Trigonal Bi3ScSe3Te3 from first principles

Bi3ScSe3Te3 was derived from Bi3SbSe3Te3 (R3m; itself made from Bi2Te3 by substitution) by replacing Sb by Sc.

Method
The geometry is from r2SCAN+D3(BJ) (our DFT code, 500 eV cutoff) under symmetry constraints. Single-point runs followed with the hybrid HSE06+D3(BJ) (VASP). Values from rVV10 (our DFT code) follow a separate relaxation.

Computing times, on virtual CPUs of a shared AMD EPYC server
Method | k-points | One run
r2SCAN+D3(BJ) (our DFT code) | 7×7×7 | 3.1 min on 1 CPU
rVV10 (our DFT code) | 7×7×7 | 2.1 min on 1 CPU
r2SCAN+rVV10 (our DFT code) | 7×7×7 | 91 s on 1 CPU
HSE06+D3(BJ) (VASP) | 4×4×4 | not given
One run is the wall time to compute the 10-atom cell from scratch, at fixed geometry with those k-points, plus any analysis of its bands, orbitals and charges, which differs between methods.

Spin-orbit coupling is left out of the properties listed below, though the crystal holds Bi and Te.

Structure
The crystal is trigonal (R3m). Its primitive cell in JSON:
{"lattice_angstrom": [[-2.0996, 3.6365, 0.0], [2.0996, 3.6365, 0.0], [-2.0996, -1.2122, -20.1336]], "species": ["Se", "Se", "Se", "Sc", "Te", "Te", "Te", "Bi", "Bi", "Bi"], "fractional": [[0.6086, 0.7829, 0.1743], [0.9987, 0.0027, 0.004], [0.1087, 0.7825, 0.6738], [0.2, 0.6, 0.4], [0.8912, 0.2175, 0.3263], [0.5028, 0.9943, 0.4915], [0.3931, 0.2138, 0.8207], [0.6965, 0.6069, 0.9104], [0.8001, 0.3998, 0.5997], [0.3002, 0.3995, 0.0993]]}

Properties
Property | r2SCAN+D3(BJ) | HSE06+D3(BJ) | rVV10
Band gap (eV) | 1.04 | 1.21 | 0.62
Formation energy (eV/atom) | −0.634 | n/a | −0.529
Volume per atom (Å³) | 30.74 | n/a | 31.73
Harmonic-mean electron mass (m_e) | 0.270 | n/a | 0.252

In r2SCAN+D3(BJ) the gap is direct; the valence edge is mainly Se p and Te p.

Stability
At 0 K, r2SCAN+D3(BJ) finds no imaginary vibration at the zone centre.